Computed properties of ZrHf2B6 (P6/mmm)

ZrHf2B6 was derived from ScHf2B6 (P6/mmm) by replacing Sc by Zr.

Method
The geometry is from r2SCAN (our DFT code, 500 eV cutoff) under symmetry constraints. Values from PBEsol (our DFT code) and the machine-learned potential PET-OMat-S follow a separate relaxation.

Computing times, on virtual CPUs of a shared AMD EPYC server
Method | k-points | One run
r2SCAN (our DFT code) | 6×6×9 | 22 s on 1 CPU
PBEsol (our DFT code) | 6×6×9 | 15 s on 1 CPU
r2SCAN+D3(BJ)-ATM (our DFT code) | 6×6×9 | 12 s on 1 CPU
r2SCAN-L (VASP) | 6×6×9 | not given
HSE06 (our DFT code) | 6×6×9 | 34 s on 4 CPUs
PET-OMat-S | n/a | under 1 s on 1 CPU
One run is the wall time to compute the 9-atom cell from scratch, at fixed geometry with those k-points, plus any analysis of its bands, orbitals and charges, which differs between methods.

The resistivity is only the part that phonons cause in a perfect, ordered crystal, by the Boltzmann equation with harmonic phonons and no thermal expansion. In tests, half of 74 compounds measured 1.1 to 2 times r2SCAN's value, or 1.2 to 2.1 times PBEsol's, in part from their defects. A quarter measured more, carbides often several times as much, and a few about a third less than was computed. Spin-orbit coupling is left out, and can matter with Hf: in tests with Ta, W, Re, Ir and Pt, leaving it out put the resistivity 4 to 36% low. The mean over directions is the inverse of the mean conductivity, and is near a polycrystal's value.

Structure
{"space_group": "P6/mmm (No. 191)", "abc_angstrom": [5.448, 5.448, 3.508], "angles": [90, 90, 120], "sites": [["B", "6k", 0, 0.3345, 0.5], ["Zr", "1a", 0, 0, 0], ["Hf", "2c", 0.3333, 0.6667, 0]]}

Stability
At 0 K, r2SCAN finds no imaginary vibration in a supercell of 144 atoms.

Properties
Formation energy (eV/atom): r2SCAN gives −1.067, PBEsol gives −1.081, PET-OMat-S gives −0.999
Volume per atom (Å³): r2SCAN gives 10.02, PBEsol gives 9.85, PET-OMat-S gives 10.07
Resistivity from phonons at 300 K (mean over directions), in μΩ cm: r2SCAN gives 5.13, PBEsol gives 4.84
Bulk modulus (GPa): PBEsol gives 258, PET-OMat-S gives 236

It has no band gap in r2SCAN, and the states at the Fermi level are mainly Hf d, Zr d and B p. It has none in HSE06 either.